Relaxed structures: GaAlAsSb

One point defect at a time was put into GaAlAsSb: Ga vacancy; As interstitial. The perfect cell has 28 atoms. Its lattice was held, and the atoms relaxed.

A neutral Ga vacancy in GaAlAsSb (R3m), 28-atom cell, spin-polarized, relaxed in PBE (VASP):
{"group": "R3", "cell": {"a": 11.172, "c": 20.753}, "sites": [["Al", "3a", 0, 0, 0.5066], ["Al", "9b", 0.0475, 0.8119, 0.1711], ["Al", "9b", 0.1505, 0.4385, 0.506], ["As", "3a", 0, 0, 0.8838], ["As", "9b", 0.0488, 0.808, 0.5397], ["As", "9b", 0.1418, 0.4256, 0.875], ["Ga", "9b", 0.0576, 0.8082, 0.6604], ["Ga", "9b", 0.1444, 0.4171, 0.9954], ["Sb", "3a", 0, 0, 0.3757], ["Sb", "9b", 0.0369, 0.8406, 0.0403], ["Sb", "9b", 0.1463, 0.4242, 0.375]]}

A neutral As interstitial in GaAlAsSb (R3m), 28-atom cell, spin-polarized, relaxed in PBE (VASP):
29
Lattice="6.3339 -1.219 -6.9177 2.1113 -6.0948 6.9177 -4.2226 -4.8759 -6.9177" pbc="T T T"
As 2.08 -8.508 -9.515
As 4.27 -4.848 -9.361
As 0.08 -4.733 -9.396
Ga 2.118 -8.692 -7.069
Ga 0.038 -4.923 -6.907
Ga 4.188 -4.892 -6.882
Sb 2.115 -6.312 -6.07
Sb 4.225 -9.786 -5.936
Sb 4.239 -2.441 -5.903
Sb -2.105 -6.024 -5.821
As 2.103 -4.114 -3.872
Al 2.091 -6.476 -3.362
Al 6.272 -6.042 -3.283
Al -0.01 -9.796 -3.233
Al 4.307 -9.718 -3.234
Al -2.105 -6.039 -3.175
Al -0.035 -2.32 -3.203
Al 4.256 -2.263 -3.207
As -0.067 -7.401 -2.511
As 4.266 -7.346 -2.469
As 2.123 -2.627 -1.907
Ga 0.002 -7.387 -0.038
Ga 4.207 -7.38 0.014
Ga 0.008 -0.02 -0.03
Ga 2.11 -3.662 0.308
Sb 2.097 -8.573 1.016
Sb -0.051 -4.953 0.969
Sb 4.264 -4.95 0.997
As 2.03 -5.991 4.399
